Orthorhombic ZrTaNb6 from first principles

The starting structure is a calculated one from the Alexandria database (agm005738278).

How was it computed?
r2SCAN: meta-GGA DFT (our DFT code), gave the structure
HSE06: hybrid DFT (our DFT code), relaxed for itself
PBEsol: plane-wave DFT (our DFT code), relaxed for itself

Computing times, on virtual CPUs of a shared AMD EPYC server
Method | k-points | One run
r2SCAN (our DFT code) | 8×7×7 | 1.8 min on 1 CPU
r2SCAN (VASP) | 8×7×7 | not given
PBEsol (our DFT code) | 8×7×7 | 64 s on 1 CPU
OFR2 (VASP) | 8×7×7 | not given
r2SCAN+SOC (our DFT code) | 8×7×7 | 2.2 min on 2 CPUs
HSE06 (our DFT code) | 7×6×6 | 2.3 min on 6 CPUs
HSEsol (our DFT code) | 7×6×6 | 2.2 min on 6 CPUs
One run is the wall time to compute the 8-atom cell from scratch, at fixed geometry with those k-points, plus any analysis of its bands, orbitals and charges, which differs between methods.

HSE06 tends to make a metal's bands too wide and its moments too large, so a GGA is often nearer to measurement. The density of states is a broadened average over interpolated bands, and can be 20% or more from the value at the Fermi level itself.

Where are the atoms?
{"space_group": "Amm2 (No. 38)", "abc_angstrom": [4.64, 6.724, 9.528], "angles": [90, 90, 90], "sites": [["Zr", "2a", 0, 0, 0.9977], ["Nb", "2a", 0, 0, 0.5087], ["Nb", "2b", 0.5, 0, 0.2514], ["Nb", "4d", 0, 0.2435, 0.2549], ["Nb", "4e", 0.5, 0.2656, 0.0048], ["Ta", "2b", 0.5, 0, 0.7609]]}

What is known of its stability?
At 0 K, PBEsol finds no imaginary vibration at the zone centre, though the machine-learned potential MACE-MPA-0 finds almost no stiffness against one strain. In r2SCAN it is unstable against its elements.

What does the calculation predict?
Formation energy (eV/atom): r2SCAN gives 0.047, HSE06 gives 0.059, PBEsol gives 0.040
Volume per atom (Å³): r2SCAN gives 18.58, HSE06 gives 18.43, PBEsol gives 18.01
Bulk modulus (GPa): r2SCAN gives 162, PBEsol gives 168
Density of states at E_F (states/eV per atom): r2SCAN gives 1.43, HSE06 gives 1.10, PBEsol gives 1.57
Shear modulus (GPa): r2SCAN gives 30
Debye temperature from elasticity (K): r2SCAN gives 229

It has no band gap in r2SCAN, and the states at the Fermi level are mainly Nb d. It has none in HSE06 or HSEsol either.